Relaxed structures: Sn2Ge2SeSTe2

Superlattices of Sn2Ge2SeSTe2 and Sn2Cd2SeSTe2 were built with (001) interfaces. Each has n planes of Ge and then n of Cd, and n was varied. Indices refer to the conventional cell of the ordered crystal (Pm). Each stands free: its atoms and lattice relaxed, so the two kinds of layer share one in-plane lattice. The two pure crystals are given unstrained, in the same structure.

Sn2CdGeSeSTe2 (Pm), 1 + 1 superlattice, relaxed in rev-vdW-DF2 (VASP):
{"group": "Pm", "cell": {"a": 4.35, "b": 4.213, "c": 12.106, "beta": 91.3}, "sites": [["Cd", "1b", 0.7449, 0.5, 0.3978], ["Ge", "1b", 0.6749, 0.5, 0.8703], ["S", "1a", 0.3218, 0, 0.866], ["Se", "1b", 0.7772, 0.5, 0.631], ["Sn", "1a", 0.2381, 0, 0.1154], ["Sn", "1a", 0.2505, 0, 0.6393], ["Te", "1a", 0.2492, 0, 0.3669], ["Te", "1b", 0.7434, 0.5, 0.1133]]}

Sn2CdGeSeSTe2 (Pm), 2 + 2 superlattice, relaxed in r2SCAN+rVV10 (VASP):
{"group": "Pm", "cell": {"a": 4.411, "b": 4.186, "c": 23.694, "beta": 94.37}, "sites": [["Cd", "1b", 0.575, 0.5, 0.5647], ["Cd", "1b", 0.7964, 0.5, 0.7994], ["Ge", "1b", 0.6712, 0.5, 0.3042], ["Ge", "1b", 0.8444, 0.5, 0.0725], ["S", "1a", 0.2163, 0, 0.5652], ["S", "1a", 0.52, 0, 0.0675], ["Se", "1b", 0.6204, 0.5, 0.1965], ["Se", "1b", 0.7945, 0.5, 0.6769], ["Sn", "1a", 0.1592, 0, 0.4398], ["Sn", "1a", 0.2278, 0, 0.6754], ["Sn", "1a", 0.2309, 0, 0.1666], ["Sn", "1a", 0.3744, 0, 0.9448], ["Te", "1a", 0.1024, 0, 0.3097], ["Te", "1a", 0.3112, 0, 0.816], ["Te", "1b", 0.665, 0.5, 0.4458], ["Te", "1b", 0.8909, 0.5, 0.9547]]}

Sn2CdGeSeSTe2 (Pm), 2 + 2 superlattice, relaxed in rev-vdW-DF2 (VASP):
{"group": "Pm", "cell": {"a": 4.416, "b": 4.223, "c": 23.685, "beta": 94.33}, "sites": [["Cd", "1b", 0.5921, 0.5, 0.5647], ["Cd", "1b", 0.7973, 0.5, 0.8033], ["Ge", "1b", 0.678, 0.5, 0.304], ["Ge", "1b", 0.8274, 0.5, 0.0713], ["S", "1a", 0.2302, 0, 0.5625], ["S", "1a", 0.4979, 0, 0.0658], ["Se", "1b", 0.6085, 0.5, 0.1945], ["Se", "1b", 0.7962, 0.5, 0.6772], ["Sn", "1a", 0.1755, 0, 0.4434], ["Sn", "1a", 0.1981, 0, 0.172], ["Sn", "1a", 0.2377, 0, 0.6766], ["Sn", "1a", 0.3702, 0, 0.9469], ["Te", "1a", 0.1175, 0, 0.3079], ["Te", "1a", 0.3084, 0, 0.8141], ["Te", "1b", 0.6821, 0.5, 0.4442], ["Te", "1b", 0.8831, 0.5, 0.9514]]}

Sn2Cd2SeSTe2 (Pm), relaxed in rev-vdW-DF2 (VASP):
{"group": "Pm", "cell": {"a": 4.365, "b": 4.278, "c": 11.868, "beta": 90.15}, "sites": [["Cd", "1b", 0.2476, 0.5, 0.3908], ["Cd", "1b", 0.3657, 0.5, 0.8669], ["S", "1a", 0.7252, 0, 0.8697], ["Se", "1b", 0.2031, 0.5, 0.6421], ["Sn", "1a", 0.7353, 0, 0.1086], ["Sn", "1a", 0.7599, 0, 0.6441], ["Te", "1a", 0.7417, 0, 0.3712], ["Te", "1b", 0.2215, 0.5, 0.1066]]}
